Relaxed structures: In2Ga2SeTe3

Shear strain was applied to In2Ga2SeTe3 between [001] and [100]. The strain is the decrease of the right angle between them, in hundredths of a radian. Indices refer to the conventional cell of the ordered crystal (Pmm2). Only the atoms relaxed in the strained cells.

In2Ga2SeTe3 (Pmm2), +1.5% shear strain between [001] and [100], relaxed in r2SCAN (VASP):
{"group": "Pm", "cell": {"a": 4.197, "b": 6.023, "c": 8.446, "beta": 90.86}, "sites": [["Ga", "1a", 0.991, 0, 0.4846], ["Ga", "1b", 0.5013, 0.5, 0.2524], ["In", "1a", 0.9951, 0, 0.0219], ["In", "1b", 0.503, 0.5, 0.7463], ["Se", "1a", 0.5025, 0, 0.2541], ["Te", "1a", 0.5007, 0, 0.7447], ["Te", "1b", 0.0023, 0.5, 0.4878], ["Te", "1b", 0.0042, 0.5, 0.0081]]}

In2Ga2SeTe3 (Pmm2), +1.5% shear strain between [001] and [100], relaxed in PBEsol (GPAW):
{"group": "Pm", "cell": {"a": 4.144, "b": 5.942, "c": 8.342, "beta": 90.86}, "sites": [["Ga", "1a", 0.9985, 0, 0.484], ["Ga", "1b", 0.5, 0.5, 0.2521], ["In", "1a", 0.9974, 0, 0.0205], ["In", "1b", 0.5013, 0.5, 0.7467], ["Se", "1a", 0.5004, 0, 0.2581], ["Te", "1a", 0.5001, 0, 0.7418], ["Te", "1b", 0.0008, 0.5, 0.4873], ["Te", "1b", 0.0015, 0.5, 0.0094]]}

In2Ga2SeTe3 (Pmm2), +3% shear strain between [001] and [100], relaxed in r2SCAN (VASP):
{"group": "Pm", "cell": {"a": 4.198, "b": 6.023, "c": 8.447, "beta": 91.72}, "sites": [["Ga", "1a", 0.9779, 0, 0.4902], ["Ga", "1b", 0.5037, 0.5, 0.2511], ["In", "1a", 0.9884, 0, 0.0256], ["In", "1b", 0.5057, 0.5, 0.745], ["Se", "1a", 0.5072, 0, 0.2526], ["Te", "1a", 0.5024, 0, 0.7435], ["Te", "1b", 0.0054, 0.5, 0.4862], ["Te", "1b", 0.0095, 0.5, 0.0058]]}

In2Ga2SeTe3 (Pmm2), +3% shear strain between [001] and [100], relaxed in PBEsol (GPAW):
{"group": "Pm", "cell": {"a": 4.144, "b": 5.942, "c": 8.343, "beta": 91.72}, "sites": [["Ga", "1a", 0.9957, 0, 0.4851], ["Ga", "1b", 0.5003, 0.5, 0.2519], ["In", "1a", 0.9936, 0, 0.0216], ["In", "1b", 0.5029, 0.5, 0.7463], ["Se", "1a", 0.5011, 0, 0.2577], ["Te", "1a", 0.5005, 0, 0.7417], ["Te", "1b", 0.0022, 0.5, 0.4869], ["Te", "1b", 0.0036, 0.5, 0.0088]]}

In2Ga2SeTe3 (Pmm2), +4.5% shear strain between [001] and [100], relaxed in r2SCAN (VASP):
{"group": "Pm", "cell": {"a": 4.198, "b": 6.023, "c": 8.448, "beta": 92.58}, "sites": [["Ga", "1a", 0.9653, 0, 0.496], ["Ga", "1b", 0.5049, 0.5, 0.25], ["In", "1a", 0.9827, 0, 0.029], ["In", "1b", 0.5082, 0.5, 0.7439], ["Se", "1a", 0.5117, 0, 0.2512], ["Te", "1a", 0.5038, 0, 0.7423], ["Te", "1b", 0.0086, 0.5, 0.4845], ["Te", "1b", 0.0148, 0.5, 0.0032]]}

In2Ga2SeTe3 (Pmm2), +4.5% shear strain between [001] and [100], relaxed in PBEsol (GPAW):
{"group": "Pm", "cell": {"a": 4.145, "b": 5.942, "c": 8.344, "beta": 92.58}, "sites": [["Ga", "1a", 0.9885, 0, 0.4883], ["Ga", "1b", 0.5018, 0.5, 0.2512], ["In", "1a", 0.9861, 0, 0.0245], ["In", "1b", 0.5059, 0.5, 0.7453], ["Se", "1a", 0.5024, 0, 0.257], ["Te", "1a", 0.5018, 0, 0.741], ["Te", "1b", 0.0054, 0.5, 0.4856], ["Te", "1b", 0.008, 0.5, 0.0071]]}
